Crystal record: BaNi2P3 (P21/c)

This crystal was built from BaPt2P3 (P21/c) by replacing Pt by Ni.

VASP relaxed the cell in PBEsol, with PBE PAW potentials (P, Ni, Ba_sv_GW), a 520 eV cutoff, Gaussian smearing of 0.1 eV. That geometry also served for r2SCAN (VASP) and TASK (VASP). A copy was also relaxed with the machine-learned potential PET-OMat-S.

Computing times, on virtual CPUs of a shared Intel Xeon server
Method | k-points | One run
PBEsol (VASP) | 4×6×3 | 2.9 min on 16 CPUs
r2SCAN (VASP) | 4×6×3 | 9.7 min on 16 CPUs
TASK (VASP) | 4×6×3 | 27 min on 16 CPUs
PET-OMat-S | n/a | under 1 s on 1 CPU
One run is the wall time to compute the 24-atom cell from scratch, at fixed geometry with those k-points, plus any analysis of its bands, orbitals and charges, which differs between methods.

The properties listed below are for a state with no moment on Ni. The formation energy's elemental references include orthorhombic P. TASK is a meta-GGA for band gaps, whose exchange depends strongly on the kinetic energy density, with LDA correlation. The density of states is a broadened average over interpolated bands, and can be 20% or more from the value at the Fermi level itself.

Monoclinic, P21/c (No. 14), with a = 8.157 Å, b = 5.411 Å, c = 11.076 Å, β = 109.4°
P 4e (0.081, 0.624, 0.0726), 4e (0.275, 0.111, 0.0693), 4e (0.537, 0.321, 0.3310)
Ba 4e (0.757, 0.433, 0.1527)
Ni 2a (0, 0, 0), 2b (1/2, 0, 0), 4e (0.338, 0.468, 0.1634)

At 0 K, PET-OMat-S finds no imaginary vibration in a supercell of 48 atoms.

Property | Method and value
Formation energy (eV/atom) | PBEsol gives −0.739, PET-OMat-S gives −0.663
Volume per atom (Å³) | PBEsol gives 19.22, PET-OMat-S gives 20.14
Bulk modulus (GPa) | PET-OMat-S gives 75
Density of states within 0.4 eV of E_F (states/eV per atom) | PBEsol gives 0.31, r2SCAN gives 0.26, TASK gives 0.23

It has no band gap in PBEsol, and the states at the Fermi level are mainly Ni d and P p.